Relaxed structures: Ag4Cu

Films of Ag4Cu with (100) faces were cut to different thicknesses. Each has the bulk's composition, and bare surfaces. Indices refer to the conventional cell of the ordered crystal (P4/nmm). On the cubic axes of the simpler crystal in which Cu and Ag aren't told apart, (100) is of the type {110}. The in-plane lattice was held at the bulk's, and all atoms relaxed.

Ag4Cu (P4/nmm), relaxed in PBEsol:
{"group": "P4/nmm", "origin": 2, "cell": {"a": 2.859, "c": 19.132}, "sites": [["Ag", "2c", 0.25, 0.25, 0.0534], ["Ag", "2c", 0.25, 0.25, 0.2341], ["Ag", "2c", 0.25, 0.25, 0.4469], ["Ag", "2c", 0.25, 0.25, 0.6593], ["Cu", "2c", 0.25, 0.25, 0.8562]]}

The (100) surface of Ag4Cu (P4/nmm), 4.3 Å film, relaxed in PBEsol (doubtful: the cell's symmetry or starting geometry may have kept it from a lower structure):
15
Lattice="2.8589 0 0 0 19.1322 0 0 0 15.8588" pbc="T T F"
Ag 1.429 14.734 6.476
Ag 1.429 17.934 6.466
Ag 1.429 6.595 6.561
Ag 1.429 10.715 6.554
Cu 1.429 2.637 6.74
Ag 0 0.767 7.929
Ag 0 4.532 7.929
Ag 0 8.656 7.929
Ag 0 12.75 7.929
Cu 0 16.341 7.929
Cu 1.429 2.637 9.119
Ag 1.429 6.595 9.297
Ag 1.429 10.715 9.305
Ag 1.429 14.734 9.383
Ag 1.429 17.934 9.393

The (100) surface of Ag4Cu (P4/nmm), 4.3 Å film, relaxed in r2SCAN (doubtful: the cell's symmetry or starting geometry may have kept it from a lower structure):
15
Lattice="2.8941 0 0 0 19.2809 0 0 0 15.8588" pbc="T T F"
Ag 1.447 18.067 6.439
Ag 1.447 10.814 6.541
Ag 1.447 14.879 6.459
Ag 1.447 6.632 6.55
Cu 1.447 2.632 6.74
Ag 0 0.756 7.929
Ag 0 4.541 7.929
Ag 0 8.724 7.929
Ag 0 12.873 7.929
Cu 0 16.487 7.929
Cu 1.447 2.632 9.119
Ag 1.447 6.632 9.309
Ag 1.447 10.814 9.318
Ag 1.447 14.879 9.4
Ag 1.447 18.067 9.42

The (100) surface of Ag4Cu (P4/nmm), 5.7 Å film, relaxed in PBEsol:
20
Lattice="2.8589 0 0 0 19.1322 0 0 0 17.2882" pbc="T T F"
Ag 1.429 7.004 5.961
Cu 1.429 2.468 6.356
Ag 0 4.641 6.651
Ag 1.429 14.474 6.916
Ag 1.429 11.251 6.99
Ag 1.429 17.322 7.142
Ag 0 0.665 7.573
Ag 0 8.827 7.6
Cu 1.429 3.369 8.567
Ag 1.429 6.234 8.577
Ag 0 12.898 8.712
Cu 0 15.763 8.722
Ag 1.429 10.306 9.689
Ag 1.429 18.468 9.715
Ag 0 1.81 10.146
Ag 0 7.881 10.298
Ag 0 4.659 10.373
Ag 1.429 14.491 10.638
Cu 0 16.664 10.932
Ag 0 12.128 11.328

The (100) surface of Ag4Cu (P4/nmm), 7.1 Å film, relaxed in PBEsol:
25
Lattice="2.8589 0 0 0 19.1322 0 0 0 18.7177" pbc="T T F"
Ag 1.429 10.573 6.498
Ag 1.429 14.833 6.478
Ag 1.429 6.638 6.601
Ag 1.429 17.815 6.566
Cu 1.429 2.755 6.875
Ag 0 12.662 7.656
Ag 0 0.86 7.853
Ag 0 4.595 7.942
Ag 0 8.68 7.924
Cu 0 16.249 8.116
Cu 1.429 2.692 9.359
Ag 1.429 6.648 9.359
Ag 1.429 10.794 9.359
Ag 1.429 14.386 9.359
Ag 1.429 18.093 9.359
Cu 0 16.249 10.602
Ag 0 4.595 10.775
Ag 0 8.68 10.793
Ag 0 0.86 10.864
Ag 0 12.662 11.061
Cu 1.429 2.755 11.843
Ag 1.429 6.638 12.116
Ag 1.429 10.573 12.22
Ag 1.429 14.833 12.24
Ag 1.429 17.815 12.151

The (100) surface of Ag4Cu (P4/nmm), 7.1 Å film, relaxed in r2SCAN:
25
Lattice="2.8941 0 0 0 19.2809 0 0 0 18.7177" pbc="T T F"
Ag 1.447 14.964 6.441
Ag 1.447 10.65 6.455
Ag 1.447 17.943 6.541
Ag 1.447 6.695 6.572
Cu 1.447 2.773 6.871
Ag 0 12.764 7.606
Ag 0 0.865 7.837
Ag 0 4.628 7.923
Ag 0 8.756 7.91
Cu 0 16.366 8.109
Cu 1.447 2.713 9.359
Ag 1.447 6.702 9.359
Ag 1.447 10.9 9.359
Ag 1.447 14.486 9.359
Ag 1.447 18.223 9.359
Cu 0 16.366 10.608
Ag 0 4.628 10.794
Ag 0 8.756 10.808
Ag 0 0.865 10.88
Ag 0 12.764 11.111
Cu 1.447 2.773 11.846
Ag 1.447 6.695 12.146
Ag 1.447 17.943 12.176
Ag 1.447 10.65 12.263
Ag 1.447 14.964 12.277

The (100) surface of Ag4Cu (P4/nmm), 8.6 Å film, relaxed in PBEsol:
30
Lattice="2.8589 0 0 0 19.1322 0 0 0 20.1471" pbc="T T F"
Ag 1.429 6.695 6.419
Ag 1.429 10.783 6.597
Cu 1.429 2.636 6.718
Ag 1.429 14.789 6.705
Ag 1.429 17.683 6.66
Ag 0 4.595 7.633
Ag 0 0.753 7.773
Ag 0 8.694 7.791
Ag 0 12.726 8.009
Cu 0 16.252 8.327
Cu 1.429 2.746 9.152
Ag 1.429 6.638 9.198
Ag 1.429 10.601 9.414
Ag 1.429 18.075 9.519
Ag 1.429 14.549 9.682
Ag 0 4.583 10.465
Ag 0 1.057 10.628
Ag 0 8.531 10.733
Ag 0 12.495 10.949
Cu 0 16.386 10.995
Cu 1.429 2.88 11.82
Ag 1.429 6.407 12.138
Ag 1.429 10.438 12.356
Ag 1.429 18.379 12.374
Ag 1.429 14.537 12.514
Ag 0 4.343 13.442
Cu 0 16.496 13.429
Ag 0 1.45 13.487
Ag 0 8.349 13.55
Ag 0 12.437 13.728

The (100) surface of Ag4Cu (P4/nmm), 8.6 Å film, relaxed in r2SCAN:
30
Lattice="2.8941 0 0 0 19.2809 0 0 0 20.1471" pbc="T T F"
Ag 1.447 6.737 6.376
Ag 1.447 10.873 6.558
Ag 1.447 17.82 6.624
Cu 1.447 2.647 6.704
Ag 1.447 14.916 6.669
Ag 0 4.62 7.599
Ag 0 0.757 7.748
Ag 0 8.76 7.756
Ag 0 12.831 7.985
Cu 0 16.382 8.31
Cu 1.447 2.767 9.145
Ag 1.447 6.688 9.19
Ag 1.447 10.682 9.406
Ag 1.447 18.208 9.518
Ag 1.447 14.672 9.681
Ag 0 4.609 10.466
Ag 0 1.073 10.629
Ag 0 8.599 10.741
Ag 0 12.593 10.957
Cu 0 16.514 11.002
Cu 1.447 2.899 11.837
Ag 1.447 6.45 12.162
Ag 1.447 10.52 12.391
Ag 1.447 18.524 12.399
Ag 1.447 14.661 12.548
Cu 0 16.634 13.443
Ag 0 1.461 13.523
Ag 0 4.365 13.478
Ag 0 8.408 13.59
Ag 0 12.544 13.771
